Computed properties of SnSi2O4 (Pmc21)

This crystal was built from Pb3O4 (Pbam) by replacing 33.3% of the Pb by Ge in an ordered pattern, then replacing Ge by Sn, then replacing Pb by Si.

VASP relaxed the cell in r2SCAN, with PBE PAW potentials (O, Si, Sn_d), a 520 eV cutoff, Gaussian smearing of 0.1 eV.

Computing times, on virtual CPUs of a shared Intel Xeon server
Method | k-points | One run
r2SCAN (VASP) | 4×4×5 | 3.5 min on 8 CPUs
MVS (VASP) | 4×4×5 | 4.6 min on 8 CPUs
HSE06 (VASP) | 2×2×3 | 15 min on 16 CPUs
One run is the wall time to compute the 28-atom cell from scratch, at fixed geometry with those k-points, plus any analysis of its bands, orbitals and charges, which differs between methods.

The density of states is a broadened average over interpolated bands, and can be 20% or more from the value at the Fermi level itself.

Orthorhombic, Pmc21 (No. 26), with a = 5.374 Å, b = 8.381 Å, c = 7.128 Å
O 2a (0, 0.658, 0.124), 2a (0, 0.142, 0.379), 2b (1/2, 0.643, 0.144), 2b (1/2, 0.147, 0.416), 4c (0.241, 0.094, 0.692), 4c (0.264, 0.398, 0.336)
Si 4c (0.248, 0.249, 0.518), 2a (0, 0.066, 0.840), 2b (1/2, 0.535, 0.357)
Sn 2a (0, 0.370, 0.069), 2b (1/2, 0.109, 0.079)

Method | Formation energy (eV/atom) | Volume per atom (Å³) | Density of states within 0.4 eV of E_F (states/eV per atom)
r2SCAN | −2.053 | 11.46 | 0.11

It has no band gap in r2SCAN. The machine-learned potential MACE-MPA-0 has no result, as it relaxes the crystal to another structure.